Relaxed structures: GeAs

One point defect at a time was put into GeAs: As vacancy; Ge interstitial. The perfect cell has 32 atoms. Its lattice was held, and the atoms relaxed.

GeAs (I4mm), relaxed in PBE (GPAW):
{"group": "I4mm", "cell": {"a": 3.73, "c": 6.036}, "sites": [["As", "2a", 0, 0, 0.583], ["Ge", "2a", 0, 0, 0.003]]}

A neutral As vacancy in GeAs (I4mm), 32-atom cell, relaxed in PBE (GPAW):
{"group": "I4mm", "cell": {"a": 10.551, "c": 12.071}, "sites": [["As", "2a", 0, 0, 0.2939], ["As", "4b", 0, 0.5, 0.2915], ["As", "8c", 0.2486, 0.2486, 0.2935], ["As", "8d", 0, 0.2441, 0.0393], ["As", "8d", 0, 0.2504, 0.5469], ["Ge", "2a", 0, 0, 0.504], ["Ge", "2a", 0, 0, 0.9511], ["Ge", "4b", 0, 0.5, 0.0016], ["Ge", "8c", 0.2485, 0.2485, 0.5037], ["Ge", "8d", 0, 0.2492, 0.2489], ["Ge", "8d", 0, 0.2547, 0.7579]]}

A neutral Ge interstitial in GeAs (I4mm), 32-atom cell, relaxed in PBE (GPAW):
{"group": "Fmm2", "cell": {"a": 14.921, "b": 14.921, "c": 12.071}, "sites": [["As", "8c", 0, 0.1215, 0.9205], ["As", "8c", 0, 0.1278, 0.4074], ["As", "8d", 0.1252, 0, 0.1664], ["As", "8d", 0.1613, 0, 0.6804], ["As", "16e", 0.1227, 0.2472, 0.6706], ["As", "16e", 0.244, 0.1297, 0.4178], ["Ge", "4a", 0, 0, 0.7308], ["Ge", "8c", 0, 0.1215, 0.1324], ["Ge", "8c", 0, 0.1407, 0.6126], ["Ge", "8d", 0.1245, 0, 0.3771], ["Ge", "8d", 0.1419, 0, 0.8947], ["Ge", "16e", 0.1216, 0.2431, 0.8796], ["Ge", "16e", 0.2474, 0.1338, 0.1252]]}
